Relaxed structures: Zr2Ti2NbN5

Biaxial strain was applied to Zr2Ti2NbN5 in the (001) plane. Positive strain is tensile. Indices refer to the conventional cell of the ordered crystal (C2/m). The atoms and the rest of the lattice relaxed, so that the only stress is the imposed one.

Zr2Ti2NbN5 (C2/m), relaxed in r2SCAN (VASP):
{"group": "C2/m", "cell": {"a": 10.365, "b": 3.128, "c": 7.698, "beta": 119.82}, "sites": [["N", "2b", 0, 0.5, 0], ["N", "4i", 0.0948, 0, 0.3895], ["N", "4i", 0.199, 0.5, 0.8128], ["Nb", "2d", 0, 0.5, 0.5], ["Ti", "4i", 0.1017, 0, 0.8948], ["Zr", "4i", 0.2022, 0.5, 0.2943]]}

Zr2Ti2NbN5 (C2/m), relaxed in rev-vdW-DF2 (CP2K):
{"group": "C2/m", "cell": {"a": 10.377, "b": 3.132, "c": 7.703, "beta": 119.75}, "sites": [["N", "2b", 0, 0.5, 0], ["N", "4i", 0.0942, 0, 0.3894], ["N", "4i", 0.1983, 0.5, 0.8127], ["Nb", "2d", 0, 0.5, 0.5], ["Ti", "4i", 0.1018, 0, 0.8964], ["Zr", "4i", 0.2017, 0.5, 0.2941]]}

Zr2Ti2NbN5 (C2/m), -1% biaxial strain in the (001) plane, relaxed in r2SCAN (VASP):
{"group": "C2/m", "cell": {"a": 10.261, "b": 3.097, "c": 7.739, "beta": 119.67}, "sites": [["N", "2b", 0, 0.5, 0], ["N", "4i", 0.0945, 0, 0.3887], ["N", "4i", 0.1983, 0.5, 0.8137], ["Nb", "2d", 0, 0.5, 0.5], ["Ti", "4i", 0.1016, 0, 0.8967], ["Zr", "4i", 0.2033, 0.5, 0.2953]]}

Zr2Ti2NbN5 (C2/m), -1% biaxial strain in the (001) plane, relaxed in PBEsol (Quantum ESPRESSO):
{"group": "C2/m", "cell": {"a": 10.18, "b": 3.071, "c": 7.669, "beta": 119.61}, "sites": [["N", "2b", 0, 0.5, 0], ["N", "4i", 0.0935, 0, 0.3895], ["N", "4i", 0.1973, 0.5, 0.8124], ["Nb", "2d", 0, 0.5, 0.5], ["Ti", "4i", 0.1019, 0, 0.8989], ["Zr", "4i", 0.2022, 0.5, 0.2952]]}

Zr2Ti2NbN5 (C2/m), -1% biaxial strain in the (001) plane, relaxed in rev-vdW-DF2 (CP2K):
{"group": "C2/m", "cell": {"a": 10.273, "b": 3.101, "c": 7.744, "beta": 119.62}, "sites": [["N", "2b", 0, 0.5, 0], ["N", "4i", 0.094, 0, 0.3889], ["N", "4i", 0.1977, 0.5, 0.8134], ["Nb", "2d", 0, 0.5, 0.5], ["Ti", "4i", 0.1017, 0, 0.8981], ["Zr", "4i", 0.2025, 0.5, 0.2948]]}

Zr2Ti2NbN5 (C2/m), -2% biaxial strain in the (001) plane, relaxed in r2SCAN (VASP):
{"group": "C2/m", "cell": {"a": 10.158, "b": 3.066, "c": 7.785, "beta": 119.53}, "sites": [["N", "2b", 0, 0.5, 0], ["N", "4i", 0.0942, 0, 0.3879], ["N", "4i", 0.1977, 0.5, 0.8146], ["Nb", "2d", 0, 0.5, 0.5], ["Ti", "4i", 0.1015, 0, 0.8986], ["Zr", "4i", 0.2044, 0.5, 0.2963]]}

Zr2Ti2NbN5 (C2/m), -2% biaxial strain in the (001) plane, relaxed in PBEsol (Quantum ESPRESSO):
{"group": "C2/m", "cell": {"a": 10.077, "b": 3.04, "c": 7.716, "beta": 119.49}, "sites": [["N", "2b", 0, 0.5, 0], ["N", "4i", 0.0933, 0, 0.3891], ["N", "4i", 0.1968, 0.5, 0.8131], ["Nb", "2d", 0, 0.5, 0.5], ["Ti", "4i", 0.102, 0, 0.9006], ["Zr", "4i", 0.2029, 0.5, 0.2958]]}

Zr2Ti2NbN5 (C2/m), -2% biaxial strain in the (001) plane, relaxed in rev-vdW-DF2 (CP2K):
{"group": "C2/m", "cell": {"a": 10.17, "b": 3.07, "c": 7.791, "beta": 119.5}, "sites": [["N", "2b", 0, 0.5, 0], ["N", "4i", 0.0938, 0, 0.3883], ["N", "4i", 0.1972, 0.5, 0.8142], ["Nb", "2d", 0, 0.5, 0.5], ["Ti", "4i", 0.1018, 0, 0.9], ["Zr", "4i", 0.2033, 0.5, 0.2956]]}

Zr2Ti2NbN5 (C2/m), -3% biaxial strain in the (001) plane, relaxed in r2SCAN (VASP):
{"group": "C2/m", "cell": {"a": 10.054, "b": 3.035, "c": 7.835, "beta": 119.39}, "sites": [["N", "2b", 0, 0.5, 0], ["N", "4i", 0.094, 0, 0.3871], ["N", "4i", 0.1972, 0.5, 0.8156], ["Nb", "2d", 0, 0.5, 0.5], ["Ti", "4i", 0.1015, 0, 0.9005], ["Zr", "4i", 0.2056, 0.5, 0.2974]]}

Zr2Ti2NbN5 (C2/m), -3% biaxial strain in the (001) plane, relaxed in PBEsol (Quantum ESPRESSO):
{"group": "C2/m", "cell": {"a": 9.974, "b": 3.009, "c": 7.766, "beta": 119.37}, "sites": [["N", "2b", 0, 0.5, 0], ["N", "4i", 0.0933, 0, 0.3888], ["N", "4i", 0.1963, 0.5, 0.8137], ["Nb", "2d", 0, 0.5, 0.5], ["Ti", "4i", 0.1022, 0, 0.9025], ["Zr", "4i", 0.2035, 0.5, 0.2963]]}

Zr2Ti2NbN5 (C2/m), -3% biaxial strain in the (001) plane, relaxed in rev-vdW-DF2 (CP2K):
{"group": "C2/m", "cell": {"a": 10.066, "b": 3.039, "c": 7.841, "beta": 119.39}, "sites": [["N", "2b", 0, 0.5, 0], ["N", "4i", 0.0936, 0, 0.3878], ["N", "4i", 0.1966, 0.5, 0.8149], ["Nb", "2d", 0, 0.5, 0.5], ["Ti", "4i", 0.1019, 0, 0.9018], ["Zr", "4i", 0.2042, 0.5, 0.2963]]}

Zr2Ti2NbN5 (C2/m), -3% biaxial strain in the (001) plane, other dimensions held, relaxed in r2SCAN (VASP):
{"group": "C2/m", "cell": {"a": 10.054, "b": 3.035, "c": 7.642, "beta": 119.07}, "sites": [["N", "2b", 0, 0.5, 0], ["N", "4i", 0.0938, 0, 0.3878], ["N", "4i", 0.1973, 0.5, 0.8149], ["Nb", "2d", 0, 0.5, 0.5], ["Ti", "4i", 0.1003, 0, 0.899], ["Zr", "4i", 0.2047, 0.5, 0.2968]]}

Zr2Ti2NbN5 (C2/m), -3% biaxial strain in the (001) plane, other dimensions held, relaxed in PBEsol (Quantum ESPRESSO):
{"group": "C2/m", "cell": {"a": 9.975, "b": 3.009, "c": 7.571, "beta": 118.98}, "sites": [["N", "2b", 0, 0.5, 0], ["N", "4i", 0.0931, 0, 0.3888], ["N", "4i", 0.1963, 0.5, 0.8136], ["Nb", "2d", 0, 0.5, 0.5], ["Ti", "4i", 0.1006, 0, 0.9009], ["Zr", "4i", 0.2034, 0.5, 0.2963]]}

Zr2Ti2NbN5 (C2/m), -3% biaxial strain in the (001) plane, other dimensions held, relaxed in rev-vdW-DF2 (CP2K):
{"group": "C2/m", "cell": {"a": 10.066, "b": 3.039, "c": 7.647, "beta": 119.01}, "sites": [["N", "2b", 0, 0.5, 0], ["N", "4i", 0.0935, 0, 0.3881], ["N", "4i", 0.1966, 0.5, 0.8146], ["Nb", "2d", 0, 0.5, 0.5], ["Ti", "4i", 0.1005, 0, 0.9003], ["Zr", "4i", 0.2038, 0.5, 0.296]]}
